Ga3ScO6 (R3)

Ga3ScO6 was derived from Ga3AlO6 (R3; itself made from Ga2O3 by substitution) by replacing Al by Sc.

PBE: plane-wave DFT (VASP), gave the structure
G0W0@PBE: many-body GW (VASP), at the PBE geometry
MACE-MPA-0: machine-learned potential, relaxed for itself

Computing times, on virtual CPUs of a shared server
Method | k-points | One run
PBE (VASP) | 7×7×7 | 3.6 min on 1 CPU
r2SCAN (VASP) | 7×7×7 | 6.8 min on 2 CPUs
G0W0@PBE (VASP) | 3×3×3 | 7.3 min on 16 CPUs
MACE-MPA-0 | n/a | under 1 s on 1 CPU
One run is the wall time to compute the 10-atom cell from scratch, at fixed geometry with those k-points, plus any analysis of its bands, orbitals and charges, which differs between methods.

The G0W0@PBE k-mesh misses a band edge, which was reached by a step of 0.11 eV along the PBE bands. In PBE, the valence edge lies off the points of symmetry and was only roughly located, which at times puts the hole mass 10% or more off.

Property | Method and value
Band gap (eV) | PBE gives 3.03, G0W0@PBE gives 4.63
Formation energy (eV/atom) | PBE gives −2.218, MACE-MPA-0 gives −2.384
Volume per atom (Å³) | PBE gives 10.58, MACE-MPA-0 gives 10.48
Bulk modulus (GPa) | MACE-MPA-0 gives 181
Harmonic-mean electron mass (m_e) | PBE gives 0.306
Harmonic-mean hole mass (m_e) | PBE gives 2.08

In PBE the gap is indirect; the valence edge is mainly O p; the conduction edge is mainly Ga s and O s. The tight-binding model GFN1-xTB disagrees on the bulk modulus, giving 127 GPa.

At 0 K, MACE-MPA-0 finds no imaginary vibration in a supercell of 80 atoms.

The crystal is trigonal (R3). Its primitive cell in POSCAR format:
Ga3ScO6
1.0
-2.5712 -1.4845 -4.6189
0 2.969 -4.6189
2.5712 -1.4845 -4.6189
O Sc Ga
6 1 3
Direct
0.9609 0.5537 0.2309
0.2309 0.9609 0.5537
0.5537 0.2309 0.9609
0.0616 0.4436 0.7495
0.4436 0.7495 0.0616
0.7495 0.0616 0.4436
0.6414 0.6414 0.6414
0.1467 0.1467 0.1467
0.3576 0.3576 0.3576
0.8541 0.8541 0.8541